V2ZrCrN4 (Pmmm)

V2ZrCrN4 was built from Hf2ZrTiN4 (Pmmm; itself made from HfN by substitution) by replacing Ti by Cr, then replacing Hf by V.

r2SCAN: meta-GGA DFT (our DFT code), gave the structure
HSE06: hybrid DFT (our DFT code), relaxed for itself
PET-OMat-S: machine-learned potential, relaxed for itself

Computing times, on virtual CPUs of a shared AMD EPYC server
Method | k-points | One run
r2SCAN (our DFT code) | 11×8×6 | 96 s on 1 CPU
TM (VASP) | 11×8×6 | not given
HSE06 (our DFT code) | 9×7×5 | 49 s on 6 CPUs
HISS (our DFT code) | 9×7×5 | 61 s on 6 CPUs
PET-OMat-S | n/a | under 1 s on 1 CPU
PBEsol+DMFT (w2dynamics) | 12×8×6 | not given
One run is the wall time to compute the 8-atom cell from scratch, at fixed geometry with those k-points, plus any analysis of its bands, orbitals and charges, which differs between methods. DMFT's k-points and times are for primitive cells, which can have fewer atoms, and one run covers its bands and all the iterations of its loop.

A machine-learned potential finds that this structure, once disturbed, distorts and gains at least 16 meV per atom. r2SCAN tends to overstate a metal's moments. HSE06 tends to make a metal's bands too wide and its moments too large, so a GGA is often nearer to measurement. Bulk V2ZrCrN4 was computed with parallel spins. At its relaxed geometry under PBEsol, the lower of two antiparallel starts ends about 60 meV per magnetic atom higher, and no other order was tried. That test may not hold for r2SCAN, which finds much larger moments.

The crystal is orthorhombic (Pmmm). Its primitive cell in POSCAR format:
V2ZrCrN4
1.0
3.045 0 0
0 4.3828 0
0 0 5.9748
N Cr Zr V
4 1 1 2
Direct
0 0.5 0
0.5 0 0.7666
0 0.5 0.5
0.5 0 0.2334
0 0 0
0 0 0.5
0.5 0.5 0.757
0.5 0.5 0.243

At 0 K, PBEsol in our DFT code finds it unstable, with imaginary vibration at the zone centre (down to 184i cm⁻¹), though the hybrid HISS in our DFT code finds no imaginary vibration at the zone centre.

Formation energy (eV/atom): r2SCAN gives −1.221, HSE06 gives −1.275, PET-OMat-S gives −1.015
Spin moment per atom (μB): r2SCAN gives 0.80, HSE06 gives 0.87
Volume per atom (Å³): r2SCAN gives 9.97, HSE06 gives 9.97, PET-OMat-S gives 9.76
Bulk modulus (GPa): r2SCAN gives 232, HSE06 gives 265, PET-OMat-S gives 226

It has no band gap in r2SCAN, and the states at the Fermi level are mainly V d. It has none in HSE06 or HISS either. Dynamical mean-field theory (PBEsol+DMFT in w2dynamics; U = 5.7 eV and J = 0.7 eV on Cr d; U = 5.8 eV and J = 0.64 eV on V d; a static U of 6 eV on N p) describes the paramagnet at 600 K. Such results depend on U and J, and some true Mott insulators stay metals. The paramagnet is a bad metal, in which d electrons of Cr and V scatter too strongly to form quasiparticles, so it has no mass enhancement. It has unscreened d moments of up to 2.6 μB.